Relaxed structures: Ca2La2Ru

In Ca2La2Ru, a fraction x of the Ru atoms was replaced by Ir. Every composition used one cell of 10 atoms with 2 of these sites, and the atoms and the lattice relaxed.

Ca2La2Ru (P4/mmm), relaxed in r2SCAN+SOC (our DFT code):
{"group": "P4/mmm", "cell": {"a": 5.453, "c": 6.0}, "sites": [["Ca", "1a", 0, 0, 0], ["Ca", "1c", 0.5, 0.5, 0], ["La", "2e", 0, 0.5, 0.5], ["Ru", "1b", 0, 0, 0.5]]}

Ca2La2Ru (P4/mmm), relaxed in HSE06 (our DFT code):
{"group": "P4/mmm", "cell": {"a": 5.462, "c": 5.992}, "sites": [["Ca", "1a", 0, 0, 0], ["Ca", "1c", 0.5, 0.5, 0], ["La", "2e", 0, 0.5, 0.5], ["Ru", "1b", 0, 0, 0.5]]}

Ca2La2Ru (P4/mmm), relaxed in optB88-vdW (SIESTA):
{"group": "P4/mmm", "cell": {"a": 5.512, "c": 5.776}, "sites": [["Ca", "1a", 0, 0, 0], ["Ca", "1c", 0.5, 0.5, 0], ["La", "2e", 0, 0.5, 0.5], ["Ru", "1b", 0, 0, 0.5]]}

Ca4La4IrRu (I4/mmm), relaxed in PBEsol (our DFT code):
{"group": "I4/mmm", "cell": {"a": 7.759, "c": 11.597}, "sites": [["Ca", "4d", 0, 0.5, 0.25], ["Ca", "4e", 0, 0, 0.2482], ["Ir", "2a", 0, 0, 0], ["La", "8h", 0.2466, 0.2466, 0.5], ["Ru", "2b", 0, 0, 0.5]]}

Ca4La4IrRu (I4/mmm), relaxed in r2SCAN+SOC (our DFT code):
{"group": "I4/mmm", "cell": {"a": 7.864, "c": 11.84}, "sites": [["Ca", "4d", 0, 0.5, 0.25], ["Ca", "4e", 0, 0, 0.248], ["Ir", "2a", 0, 0, 0], ["La", "8h", 0.2468, 0.2468, 0.5], ["Ru", "2b", 0, 0, 0.5]]}

Ca4La4IrRu (I4/mmm), relaxed in mBEEF (VASP):
{"group": "I4/mmm", "cell": {"a": 7.782, "c": 12.04}, "sites": [["Ca", "4d", 0, 0.5, 0.25], ["Ca", "4e", 0, 0, 0.2489], ["Ir", "2a", 0, 0, 0], ["La", "8h", 0.2473, 0.2473, 0.5], ["Ru", "2b", 0, 0, 0.5]]}

Ca4La4IrRu (I4/mmm), relaxed in HSE06 (our DFT code):
{"group": "I4/mmm", "cell": {"a": 7.886, "c": 11.823}, "sites": [["Ca", "4d", 0, 0.5, 0.25], ["Ca", "4e", 0, 0, 0.2486], ["Ir", "2a", 0, 0, 0], ["La", "8h", 0.2468, 0.2468, 0.5], ["Ru", "2b", 0, 0, 0.5]]}

Ca4La4IrRu (I4/mmm), relaxed in optB88-vdW (SIESTA):
{"group": "I4/mmm", "cell": {"a": 7.892, "c": 11.5}, "sites": [["Ca", "4d", 0, 0.5, 0.25], ["Ca", "4e", 0, 0, 0.2498], ["Ir", "2a", 0, 0, 0], ["La", "8h", 0.2476, 0.2476, 0.5], ["Ru", "2b", 0, 0, 0.5]]}

Ca2La2Ir (P4/mmm), relaxed in r2SCAN+SOC (our DFT code):
{"group": "P4/mmm", "cell": {"a": 5.615, "c": 5.88}, "sites": [["Ca", "1a", 0, 0, 0], ["Ca", "1c", 0.5, 0.5, 0], ["Ir", "1b", 0, 0, 0.5], ["La", "2e", 0, 0.5, 0.5]]}

Ca2La2Ir (P4/mmm), relaxed in HSE06 (our DFT code):
{"group": "P4/mmm", "cell": {"a": 5.621, "c": 5.888}, "sites": [["Ca", "1a", 0, 0, 0], ["Ca", "1c", 0.5, 0.5, 0], ["Ir", "1b", 0, 0, 0.5], ["La", "2e", 0, 0.5, 0.5]]}

Ca2La2Ir (P4/mmm), relaxed in optB88-vdW (SIESTA):
{"group": "P4/mmm", "cell": {"a": 5.623, "c": 5.737}, "sites": [["Ca", "1a", 0, 0, 0], ["Ca", "1c", 0.5, 0.5, 0], ["Ir", "1b", 0, 0, 0.5], ["La", "2e", 0, 0.5, 0.5]]}
